Relaxed structures: GaAl2P2As

In GaAl2P2As, a fraction x of the Ga atoms was replaced by In. Every composition used one cell of 12 atoms with 2 of these sites, and the atoms and the lattice relaxed.

InAl2P2As (Imm2), relaxed in r2SCAN:
{"group": "Imm2", "cell": {"a": 4.005, "b": 4.022, "c": 17.074}, "sites": [["Al", "2a", 0, 0, 0.3409], ["Al", "2a", 0, 0, 0.996], ["As", "2b", 0, 0.5, 0.2595], ["In", "2a", 0, 0, 0.6628], ["P", "2b", 0, 0.5, 0.5721], ["P", "2b", 0, 0.5, 0.9187]]}
